Relaxed structures: MgLa2TiO6

In MgLa2TiO6, one La atom in 8 was replaced by Y, Eu or Pb. All runs used one cell of 40 atoms, in which the atoms and the lattice relaxed.

MgLa2TiO6 (P21/c), relaxed in PBEsol (our DFT code):
{"group": "P2_1/c", "cell": {"a": 5.525, "b": 5.575, "c": 9.569, "beta": 125.16}, "sites": [["La", "4e", 0.2571, 0.0368, 0.7494], ["Mg", "2a", 0, 0, 0], ["O", "4e", 0.1765, 0.0198, 0.2571], ["O", "4e", 0.2624, 0.7057, 0.0419], ["O", "4e", 0.3389, 0.2188, 0.0441], ["Ti", "2d", 0.5, 0, 0.5]]}

MgLa2TiO6 (P21/c), relaxed in vdW-DF3-opt2 (Quantum ESPRESSO):
{"group": "P2_1/c", "cell": {"a": 5.558, "b": 5.596, "c": 9.624, "beta": 125.18}, "sites": [["La", "4e", 0.2566, 0.035, 0.7495], ["Mg", "2a", 0, 0, 0], ["O", "4e", 0.1784, 0.0179, 0.2567], ["O", "4e", 0.2618, 0.707, 0.0408], ["O", "4e", 0.3362, 0.2192, 0.0425], ["Ti", "2d", 0.5, 0, 0.5]]}

MgLa2TiO6 (P21/c), relaxed in r2SCANh (our DFT code):
{"group": "P2_1/c", "cell": {"a": 5.547, "b": 5.573, "c": 9.603, "beta": 125.19}, "sites": [["La", "4e", 0.2562, 0.0317, 0.7495], ["Mg", "2a", 0, 0, 0], ["O", "4e", 0.1804, 0.0168, 0.2572], ["O", "4e", 0.2639, 0.7091, 0.0401], ["O", "4e", 0.3332, 0.222, 0.0417], ["Ti", "2d", 0.5, 0, 0.5]]}

Y substituting for La in MgLa2TiO6 (P21/c), 1 in 8, relaxed in PBEsol (our DFT code):
40
Lattice="5.4986 5.5884 -0.0007 -5.491 5.5809 -0.0052 -5.4857 -0.0079 7.7962" pbc="T T T"
Mg -0.002 0.014 0.011
Ti -2.7 2.786 0.02
Ti 2.725 2.797 0.014
Mg 0.005 5.591 0.002
O -3.856 4.355 0.347
O 1.133 1.71 0.398
O 1.593 4.353 0.386
O 1.243 7.234 0.376
O -2.13 2.671 1.887
Y 0.111 3.108 1.927
La -2.803 5.815 1.949
O -2.292 8.261 1.895
La 0.038 8.602 1.948
O -5.933 5.415 2
O -0.451 5.39 1.996
La 2.719 5.807 1.955
O 1.522 4.407 3.526
O 1.142 7.143 3.525
O -4.451 7.222 3.465
O -3.932 4.454 3.585
Mg -2.715 2.786 3.877
Ti -5.499 5.608 3.878
Ti 0.004 5.56 3.881
Mg -2.758 8.369 3.886
O -6.614 4.008 4.243
O -7.055 6.695 4.232
O -1.547 6.71 4.186
O -1.108 3.998 4.258
La -5.537 2.557 5.841
La -8.174 5.338 5.841
La -2.687 5.349 5.831
O -5.029 5.737 5.783
O 0.459 5.688 5.786
O -3.188 2.886 5.911
La -5.523 8.168 5.852
O -3.173 8.474 5.9
O -6.67 3.927 7.448
O -1.62 6.783 7.417
O -7.136 6.782 7.48
O -6.708 9.517 7.475

Y substituting for La in MgLa2TiO6 (P21/c), 1 in 8, relaxed in vdW-DF3-opt2 (Quantum ESPRESSO):
40
Lattice="5.5312 5.6124 -0.0016 -5.5228 5.6041 -0.0043 -5.5191 -0.0083 7.8394" pbc="T T T"
Mg -0.002 0.015 0.013
Ti -2.716 2.796 0.02
Ti 2.742 2.809 0.014
Mg 0.005 5.614 0.003
O -3.885 4.371 0.339
O 1.142 1.712 0.394
O 1.596 4.369 0.377
O 1.251 7.258 0.371
O -2.153 2.691 1.9
Y 0.11 3.12 1.938
O -2.317 8.305 1.909
O -5.956 5.44 2.009
O -0.442 5.424 2.004
La -2.817 5.832 1.96
La 2.742 5.823 1.964
La 0.034 8.629 1.959
O -4.471 7.251 3.494
O 1.528 4.421 3.551
O -3.956 4.464 3.611
O 1.157 7.172 3.554
Mg -2.73 2.797 3.899
Ti -5.532 5.632 3.899
Ti 0.004 5.585 3.903
Mg -2.775 8.405 3.906
O -1.556 6.746 4.203
O -6.661 4.027 4.256
O -1.121 4.02 4.271
O -7.095 6.728 4.252
O 0.45 5.703 5.824
O -5.07 5.752 5.82
La -5.568 2.575 5.873
O -3.196 2.887 5.94
La -8.226 5.367 5.874
La -2.707 5.379 5.865
La -5.553 8.21 5.884
O -3.18 8.499 5.926
O -6.713 3.949 7.496
O -7.171 6.813 7.532
O -1.624 6.813 7.467
O -6.75 9.565 7.523

Y substituting for La in MgLa2TiO6 (P21/c), 1 in 8, relaxed in r2SCAN (our DFT code):
40
Lattice="5.5325 5.6013 -0.0009 -5.5219 5.591 -0.0044 -5.5187 -0.0089 7.8363" pbc="T T T"
Mg -0.003 0.014 0.013
Ti -2.715 2.79 0.022
Ti 2.741 2.802 0.015
Mg 0.006 5.602 0.003
O -3.888 4.355 0.333
O 1.149 1.703 0.391
O 1.592 4.351 0.374
O 1.26 7.238 0.365
O -2.16 2.69 1.896
Y 0.109 3.106 1.937
O -2.321 8.292 1.906
O -5.95 5.432 2.011
O -0.435 5.413 2.007
La -2.814 5.805 1.959
La 2.745 5.799 1.963
La 0.032 8.598 1.959
O -4.466 7.226 3.497
O -3.963 4.45 3.616
O 1.52 4.406 3.555
O 1.162 7.149 3.559
Mg -2.729 2.79 3.899
Ti -5.53 5.619 3.897
Ti 0.005 5.573 3.902
Mg -2.773 8.387 3.904
O -6.664 4.024 4.249
O -7.085 6.717 4.243
O -1.546 6.735 4.196
O -1.122 4.015 4.262
O -5.075 5.737 5.816
O 0.447 5.688 5.818
La -5.564 2.583 5.871
O -3.19 2.877 5.942
La -8.226 5.368 5.872
La -2.709 5.381 5.864
La -5.546 8.205 5.882
O -3.173 8.478 5.927
O -6.717 3.941 7.501
O -7.164 6.803 7.536
O -1.618 6.805 7.471
O -6.759 9.546 7.526

Y substituting for La in MgLa2TiO6 (P21/c), 1 in 8, relaxed in HSE06 (our DFT code):
40
Lattice="5.5145 5.6013 -0.0016 -5.5034 5.5903 -0.0032 -5.5019 -0.0089 7.825" pbc="T T T"
Mg -0.004 0.015 0.014
Ti -2.707 2.79 0.021
Ti 2.733 2.802 0.014
Mg 0.006 5.599 0.005
O -3.867 4.356 0.345
O 1.147 1.712 0.394
O 1.597 4.351 0.383
O 1.254 7.247 0.372
O -2.148 2.682 1.888
Y 0.11 3.11 1.934
O -2.305 8.282 1.897
O -5.938 5.425 2.016
O -0.439 5.404 2.011
La -2.806 5.819 1.956
La 2.731 5.813 1.96
La 0.037 8.612 1.956
O 1.514 4.417 3.543
O -4.459 7.225 3.485
O 1.15 7.151 3.542
O -3.949 4.46 3.602
Mg -2.719 2.791 3.894
Ti -5.512 5.618 3.893
Ti 0.004 5.574 3.897
Mg -2.765 8.388 3.897
O -7.062 6.706 4.244
O -1.544 6.726 4.198
O -6.632 4.024 4.254
O -1.111 4.017 4.268
O -5.052 5.745 5.803
O 0.451 5.694 5.806
La -5.55 2.567 5.862
O -3.189 2.887 5.94
La -8.197 5.353 5.865
La -2.698 5.367 5.854
La -5.532 8.19 5.873
O -3.17 8.486 5.922
O -1.622 6.806 7.448
O -6.696 3.931 7.48
O -7.15 6.803 7.514
O -6.734 9.535 7.508

Eu substituting for La in MgLa2TiO6 (P21/c), 1 in 8, spin-polarized, relaxed in PBEsol (our DFT code):
40
Lattice="5.5146 5.5817 0.0001 -5.5004 5.5677 -0.0032 -5.4992 -0.0092 7.8099" pbc="T T T"
Mg -0.002 0.007 0.007
Ti -2.727 2.777 0.007
Ti 2.739 2.801 0.011
Mg 0.009 5.573 0.003
O 1.63 4.364 0.347
O 1.233 7.224 0.348
O 1.167 1.688 0.36
O -3.864 4.353 0.351
O -2.226 2.656 1.896
Eu 0.05 3.028 1.94
O -2.294 8.253 1.897
La 0.05 8.577 1.949
O -5.944 5.437 2.005
O -0.428 5.43 2.002
La -2.791 5.796 1.955
La 2.72 5.78 1.959
O 1.143 7.143 3.549
O -4.421 7.184 3.52
O -3.944 4.441 3.579
O 1.553 4.428 3.575
Mg -2.735 2.779 3.896
Ti -5.507 5.582 3.894
Ti 0.014 5.554 3.887
Mg -2.752 8.358 3.898
O -6.624 3.997 4.247
O -1.106 3.986 4.235
O -7.052 6.694 4.241
O -1.541 6.705 4.211
La -2.693 5.351 5.847
O -5.044 5.696 5.797
O 0.453 5.68 5.801
La -5.543 2.558 5.855
O -3.186 2.886 5.914
La -8.205 5.343 5.85
La -5.534 8.145 5.863
O -3.172 8.464 5.915
O -1.617 6.777 7.448
O -6.686 3.909 7.495
O -7.138 6.771 7.48
O -6.704 9.494 7.484

Eu substituting for La in MgLa2TiO6 (P21/c), 1 in 8, spin-polarized, relaxed in r2SCAN (our DFT code):
40
Lattice="5.5436 5.599 -0.0013 -5.5291 5.5848 -0.0019 -5.5299 -0.0094 7.851" pbc="T T T"
Mg -0.003 0.008 0.007
Ti -2.74 2.784 0.008
Ti 2.753 2.81 0.011
Mg 0.01 5.591 0.002
O -3.893 4.358 0.337
O 1.626 4.369 0.332
O 1.248 7.239 0.34
O 1.174 1.687 0.354
O -2.247 2.675 1.91
Eu 0.045 3.029 1.948
O -2.328 8.295 1.91
O -0.408 5.448 2.01
O -5.957 5.463 2.015
La -2.801 5.799 1.964
La 2.739 5.783 1.966
La 0.042 8.59 1.96
O -3.971 4.448 3.613
O 1.553 4.433 3.606
O -4.44 7.205 3.55
O 1.156 7.157 3.581
Mg -2.749 2.787 3.915
Ti -5.537 5.601 3.913
Ti 0.014 5.572 3.907
Mg -2.768 8.385 3.918
O -1.119 4.003 4.239
O -1.545 6.732 4.215
O -6.666 4.017 4.256
O -7.085 6.721 4.253
O -5.091 5.707 5.829
O 0.434 5.687 5.832
La -5.567 2.581 5.888
O -3.183 2.879 5.945
La -8.254 5.377 5.885
La -2.715 5.383 5.876
La -5.557 8.187 5.889
O -3.17 8.478 5.944
O -7.17 6.798 7.544
O -1.62 6.802 7.5
O -6.749 9.529 7.537
O -6.724 3.925 7.55

Eu substituting for La in MgLa2TiO6 (P21/c), 1 in 8, spin-polarized, relaxed in HSE06 (our DFT code):
40
Lattice="5.5254 5.597 -0.0007 -5.512 5.5837 -0.0024 -5.5115 -0.0088 7.8313" pbc="T T T"
Mg -0.003 0.009 0.009
Ti -2.732 2.785 0.007
Ti 2.745 2.807 0.011
Mg 0.009 5.588 0.004
O -3.871 4.358 0.346
O 1.629 4.365 0.347
O 1.243 7.244 0.349
O 1.17 1.697 0.366
O -2.22 2.666 1.897
Eu 0.051 3.047 1.943
O -2.308 8.281 1.898
O -5.95 5.45 2.017
O -0.422 5.43 2.014
La -2.798 5.81 1.959
La 2.727 5.796 1.961
La 0.047 8.601 1.955
O -4.437 7.204 3.525
O 1.545 4.439 3.585
O -3.957 4.455 3.598
O 1.145 7.154 3.561
Mg -2.738 2.786 3.904
Ti -5.518 5.6 3.904
Ti 0.012 5.571 3.902
Mg -2.76 8.383 3.906
O -1.108 4.005 4.245
O -7.062 6.709 4.248
O -1.542 6.721 4.211
O -6.637 4.018 4.254
O -5.061 5.721 5.81
O 0.447 5.695 5.813
La -5.555 2.569 5.871
O -3.188 2.888 5.936
La -8.222 5.362 5.868
La -2.701 5.368 5.863
La -5.545 8.174 5.876
O -3.172 8.485 5.934
O -6.706 3.917 7.516
O -7.155 6.794 7.513
O -1.623 6.803 7.47
O -6.729 9.52 7.511

Eu substituting for La in MgLa2TiO6 (P21/c), 1 in 8, spin-polarized, relaxed in r2SCANh (our DFT code):
40
Lattice="5.5307 5.5849 -0.0009 -5.5171 5.5715 -0.0026 -5.5167 -0.0091 7.8303" pbc="T T T"
Mg -0.003 0.009 0.008
Ti -2.732 2.778 0.008
Ti 2.745 2.802 0.013
Mg 0.009 5.579 0.001
O -3.886 4.344 0.332
O 1.617 4.354 0.332
O 1.25 7.219 0.339
O 1.173 1.684 0.357
O -2.234 2.672 1.902
Eu 0.047 3.028 1.943
O -2.325 8.276 1.904
O -5.941 5.448 2.01
O -0.407 5.428 2.005
La -2.797 5.782 1.959
La 2.734 5.768 1.961
La 0.041 8.567 1.954
O -4.432 7.186 3.536
O -3.967 4.435 3.607
O 1.543 4.416 3.595
O 1.155 7.135 3.573
Mg -2.742 2.78 3.904
Ti -5.525 5.59 3.901
Ti 0.014 5.558 3.899
Mg -2.762 8.364 3.906
O -6.653 4.011 4.242
O -1.117 3.996 4.227
O -7.067 6.706 4.239
O -1.537 6.717 4.199
O -5.08 5.695 5.811
O 0.432 5.671 5.815
La -5.555 2.578 5.872
O -3.174 2.869 5.932
La -8.233 5.366 5.868
La -2.708 5.371 5.86
La -5.545 8.171 5.874
O -3.161 8.455 5.929
O -6.711 3.919 7.53
O -7.153 6.785 7.528
O -1.615 6.787 7.482
O -6.74 9.509 7.52

Pb substituting for La in MgLa2TiO6 (P21/c), 1 in 8, spin-polarized, relaxed in PBEsol (our DFT code):
40
Lattice="5.5235 5.5781 0.0038 -5.5164 5.5711 -0.0023 -5.5096 -0.0024 7.8309" pbc="T T T"
Mg -0.012 0.004 0.019
Ti 2.779 2.817 0.015
Mg 0.004 5.545 0.001
O 1.185 1.658 0.348
O 1.683 4.402 0.268
O -3.887 4.353 0.356
O 1.23 7.223 0.351
O -2.266 2.679 1.906
O -2.297 8.271 1.899
Pb 0.04 2.958 1.955
O -5.979 5.409 2.02
O -0.41 5.43 2.016
La -2.793 5.778 1.957
La 2.702 5.777 1.966
La 0.053 8.562 1.957
O -4.406 7.169 3.542
O -3.953 4.446 3.596
O 1.139 7.157 3.566
O 1.602 4.483 3.675
Mg -2.737 2.785 3.916
Ti -5.548 5.548 3.909
Ti 0.011 5.549 3.929
Mg -2.76 8.37 3.902
O -7.063 6.702 4.246
O -1.537 6.724 4.216
O -6.636 3.997 4.272
O -1.142 4.035 4.326
O -5.06 5.709 5.802
O 0.445 5.71 5.837
La -5.538 2.569 5.88
O -3.179 2.859 5.933
La -8.237 5.367 5.868
La -2.704 5.361 5.862
La -5.565 8.135 5.874
O -3.211 8.441 5.925
O -6.764 3.957 7.42
O -7.146 6.784 7.519
O -1.625 6.793 7.478
O -6.709 9.496 7.5
Ti -2.733 8.354 7.794

Pb substituting for La in MgLa2TiO6 (P21/c), 1 in 8, spin-polarized, relaxed in r2SCAN (our DFT code):
40
Lattice="5.556 5.5978 0.0022 -5.5441 5.586 -0.0014 -5.5415 -0.0053 7.8785" pbc="T T T"
Mg -0.014 0.005 0.02
Ti 2.794 2.838 0.02
O 1.69 4.413 0.232
O -3.913 4.36 0.343
O 1.19 1.664 0.35
O 1.252 7.236 0.352
O -2.282 2.7 1.922
O -2.33 8.329 1.912
Pb 0.016 2.921 1.968
O -5.996 5.437 2.032
O -0.375 5.426 2.025
La -2.789 5.777 1.967
La 2.709 5.775 1.975
La 0.049 8.576 1.966
O -3.979 4.454 3.629
O -4.426 7.193 3.567
O 1.156 7.172 3.59
O 1.61 4.493 3.728
Mg -2.753 2.792 3.94
Ti -5.582 5.562 3.929
Mg -2.773 8.397 3.925
Ti 0.017 5.56 3.952
O -1.538 6.752 4.209
O -6.677 4.015 4.285
O -1.155 4.054 4.338
O -7.093 6.729 4.262
O -5.104 5.719 5.834
La -5.558 2.593 5.917
La -8.287 5.403 5.909
La -2.722 5.395 5.892
O 0.427 5.728 5.874
La -5.59 8.173 5.906
O -3.175 2.84 5.969
O -3.206 8.443 5.961
O -6.81 3.974 7.479
O -1.627 6.818 7.542
O -7.177 6.807 7.6
O -6.747 9.53 7.556
Ti -2.744 8.376 7.834
Mg -5.533 5.555 7.877

Pb substituting for La in MgLa2TiO6 (P21/c), 1 in 8, spin-polarized, relaxed in HSE06 (our DFT code):
40
Lattice="5.5402 5.5975 0.0019 -5.5223 5.5798 -0.001 -5.5232 -0.0082 7.8635" pbc="T T T"
Mg -0.014 0.005 0.02
Ti 2.785 2.842 0.02
O 1.704 4.422 0.234
O 1.173 1.684 0.364
O -3.887 4.358 0.358
O 1.252 7.244 0.364
O -2.246 2.683 1.915
O -2.309 8.311 1.902
Pb 0.015 2.911 1.966
O -5.985 5.426 2.034
O -0.38 5.39 2.026
La -2.778 5.789 1.962
La 2.695 5.788 1.972
La 0.058 8.588 1.961
O -4.425 7.197 3.545
O -3.959 4.465 3.612
O 1.145 7.17 3.567
O 1.616 4.508 3.721
Mg -2.742 2.789 3.934
Ti -5.562 5.554 3.924
Ti 0.021 5.552 3.945
Mg -2.762 8.393 3.916
O -1.532 6.736 4.204
O -6.642 4.01 4.283
O -1.14 4.051 4.347
O -7.065 6.712 4.264
O -5.073 5.723 5.815
La -5.543 2.571 5.902
La -8.252 5.382 5.898
La -2.704 5.377 5.88
O 0.438 5.734 5.856
La -5.574 8.149 5.897
O -3.173 2.849 5.964
O -3.206 8.448 5.957
O -6.784 3.958 7.448
O -1.624 6.816 7.515
O -6.718 9.508 7.538
O -7.162 6.798 7.579
Ti -2.731 8.37 7.815
Mg -5.512 5.544 7.862

Pb substituting for La in MgLa2TiO6 (P21/c), 1 in 8, spin-polarized, relaxed in r2SCANh (our DFT code):
40
Lattice="5.5431 5.5822 0.0013 -5.5306 5.5699 -0.0012 -5.529 -0.0061 7.8604" pbc="T T T"
Mg -0.014 0.005 0.02
Ti 2.785 2.833 0.021
O 1.687 4.403 0.222
O -3.905 4.346 0.343
O 1.181 1.665 0.355
O 1.252 7.216 0.355
O -2.266 2.695 1.918
O -2.33 8.311 1.907
Pb 0.014 2.898 1.965
O -5.98 5.423 2.028
O -0.369 5.393 2.02
La -2.779 5.761 1.961
La 2.699 5.758 1.97
La 0.048 8.553 1.961
O -3.969 4.445 3.622
O 1.154 7.15 3.577
O -4.421 7.176 3.555
O 1.608 4.483 3.727
Mg -2.747 2.783 3.932
Ti -5.57 5.546 3.92
Ti 0.018 5.541 3.942
Mg -2.768 8.374 3.915
O -7.074 6.709 4.25
O -1.533 6.732 4.19
O -6.662 4.006 4.273
O -1.154 4.044 4.33
O -5.094 5.704 5.818
La -5.544 2.583 5.902
La -8.267 5.389 5.896
La -2.714 5.38 5.877
O 0.423 5.711 5.858
La -5.578 8.149 5.892
O -3.198 8.414 5.949
O -3.164 2.827 5.957
O -6.794 3.962 7.457
O -1.62 6.802 7.526
O -6.735 9.501 7.54
O -7.161 6.79 7.59
Ti -2.738 8.352 7.813
Mg -5.521 5.538 7.858
